Relaxed structures: Cu2O

In Cu2O, every Cu atom was replaced by Na, Ag or In. Each began in the structure of Cu2O, and the atoms and the lattice relaxed within its symmetry.

Cu2O (Pn-3m), relaxed in revPBE+D3(BJ) (CP2K):
{"group": "Pn-3m", "origin": 2, "cell": {"a": 4.259}, "sites": [["Cu", "4c", 0, 0, 0.5], ["O", "2a", 0.25, 0.25, 0.25]]}

Na2O (Pn-3m), unstable to distortion according to a learned potential, relaxed in PBE (Quantum ESPRESSO):
{"group": "Pn-3m", "origin": 2, "cell": {"a": 5.063}, "sites": [["Na", "4c", 0, 0, 0.5], ["O", "2a", 0.25, 0.25, 0.25]]}

Na2O (Pn-3m), unstable to distortion according to a learned potential, relaxed in revPBE+D3(BJ) (CP2K):
{"group": "Pn-3m", "origin": 2, "cell": {"a": 5.013}, "sites": [["Na", "4c", 0, 0, 0.5], ["O", "2a", 0.25, 0.25, 0.25]]}

Ag2O (Pn-3m), relaxed in revPBE+D3(BJ) (CP2K):
{"group": "Pn-3m", "origin": 2, "cell": {"a": 4.762}, "sites": [["Ag", "4c", 0, 0, 0.5], ["O", "2a", 0.25, 0.25, 0.25]]}

In2O (Pn-3m), unstable to distortion according to a learned potential, relaxed in PBE (Quantum ESPRESSO):
{"group": "Pn-3m", "origin": 2, "cell": {"a": 5.102}, "sites": [["In", "4c", 0, 0, 0.5], ["O", "2a", 0.25, 0.25, 0.25]]}

In2O (Pn-3m), unstable to distortion according to a learned potential, relaxed in revPBE+D3(BJ) (CP2K):
{"group": "Pn-3m", "origin": 2, "cell": {"a": 5.091}, "sites": [["In", "4c", 0, 0, 0.5], ["O", "2a", 0.25, 0.25, 0.25]]}
